Computed properties of TlAgSnFCl5 (Imm2)

This crystal was built from Tl2SnFCl5 (I4mm) by replacing 50% of the Tl by Ag in an ordered pattern.

We optimised the atoms and lattice with plane-wave PBEsol in GPAW, keeping the symmetry. We then ran the hybrid HSE06 (VASP) on the result. For comparison we relaxed it with the machine-learned potential PET-MAD-S 1.6.

Computing times, on virtual CPUs of a shared Intel Xeon server
Method | k-points | One run
PBEsol (GPAW) | 5×5×5 | 3.6 min on 2 CPUs
r2SCAN (VASP) | 5×5×5 | not given
r2SCAN0 (VASP) | 3×3×3 | not given
HSE06 (VASP) | 3×3×3 | not given
PET-MAD-S 1.6 | n/a | under 1 s on 1 CPU
One run is the wall time to compute the 9-atom cell from scratch, at fixed geometry with those k-points, plus any analysis of its bands, orbitals and charges, which differs between methods.

An atom moved by 2.0 Å as the cell relaxed, so its bonds may not be those that it was built with. A machine-learned potential finds that this structure, once disturbed, distorts and gains at least 24 meV per atom. Spin-orbit coupling is left out of the properties listed below, though the crystal holds Tl.

The crystal is orthorhombic (Imm2). Its primitive cell in extended XYZ format, in Å:
9
Lattice="-3.505 3.6551 4.9922 3.505 -3.6551 4.9922 3.505 3.6551 -4.9922" pbc="T T T"
F 0 0 9.808
Cl 0 0 5.47
Cl 5.265 1.747 -2.053
Cl 1.745 1.747 -2.053
Cl -1.76 1.908 2.939
Cl 1.76 1.908 2.939
Sn 0 0 7.855
Ag 3.505 0 3.031
Tl 0 3.655 4.932

Property | Method and value
Band gap (eV) | PBEsol gives 1.55, HSE06 gives 2.98
Formation energy (eV/atom) | PBEsol gives −1.062, PET-MAD-S 1.6 gives −1.240
Volume per atom (Å³) | PBEsol gives 28.42, PET-MAD-S 1.6 gives 28.52
Harmonic-mean electron mass (m_e) | PBEsol gives 0.604

In PBEsol the gap is direct; the valence edge is mainly Ag d and Cl p; the conduction edge is mainly Sn s and Cl p. r2SCAN0 typically makes a semiconductor's gap 0.7 eV too wide. The hybrid r2SCAN0 in the program VASP disagrees on the band gap, giving 3.97 eV.

At 0 K, PET-MAD-S 1.6 finds it unstable, with imaginary vibration at the zone centre (down to 49i cm⁻¹).